Tetragonal PbCdSe2 from first principles

This crystal was modelled from PbSnSe2 (P4/nmm; itself made from PbSe by substitution) by replacing Sn by Cd.

Method
We optimised the atoms and lattice with plane-wave r2SCAN in our DFT code, keeping the symmetry. For comparison we relaxed it with the hybrid HSE06 (our DFT code) and PBEsol (our DFT code).

Computing times, on virtual CPUs of a shared AMD EPYC server
Method | k-points | One run
r2SCAN (our DFT code) | 6×6×2 | 36 s on 1 CPU
r2SCAN (GPAW) | 6×6×2 | not given
PBEsol (our DFT code) | 6×6×2 | 18 s on 1 CPU
r2SCAN+rVV10 (VASP) | 6×6×2 | not given
HSE06 (our DFT code) | 5×5×2 | 49 s on 2 CPUs
HSEsol (our DFT code) | 5×5×2 | 46 s on 2 CPUs
One run is the wall time to compute the 8-atom cell from scratch, at fixed geometry with those k-points, plus any analysis of its bands, orbitals and charges, which differs between methods. Semilocal runs correct the energies, forces and stresses of HSE06 (our DFT code) and HSEsol (our DFT code) for a coarse k-mesh, and a single run's time leaves them out.

A machine-learned potential finds that this structure, once disturbed, distorts and gains at least 25 meV per atom. Spin-orbit coupling is left out of the properties listed below, though the crystal holds Pb. The HSE06 k-mesh is coarse, which can put its gap about 0.1 eV off.

Structure
The crystal is tetragonal (P4/nmm). Its primitive cell in POSCAR format:
PbCdSe2
1.0
4.2605 0 0
0 4.2605 0
0 0 11.6677
Se Cd Pb
4 2 2
Direct
0.5 0 0.6135
0 0.5 0.3865
0.5 0 0.1439
0 0.5 0.8561
0 0.5 0.6194
0.5 0 0.3806
0.5 0 0.8655
0 0.5 0.1345

Properties
Property | Method and value
Band gap (eV) | r2SCAN gives 0.33, HSE06 gives 0.56, PBEsol gives 0.00
Formation energy (eV/atom) | r2SCAN gives −0.643, HSE06 gives −0.586, PBEsol gives −0.480
Volume per atom (Å³) | r2SCAN gives 26.47, HSE06 gives 26.46, PBEsol gives 25.54
Harmonic-mean electron mass (m_e) | r2SCAN gives 0.295, HSE06 gives 0.304
Harmonic-mean hole mass (m_e) | r2SCAN gives 0.29, HSE06 gives 0.27
Highest TO phonon at Γ (cm⁻¹) | PBEsol gives 162

In r2SCAN the gap is indirect; the valence edge is mainly Se p and Pb s. GAM in the program VASP disagrees on the volume per atom, giving 29.52 Å³.

Stability
At 0 K, PBEsol finds it unstable, with imaginary vibration at the zone centre (down to 32i cm⁻¹).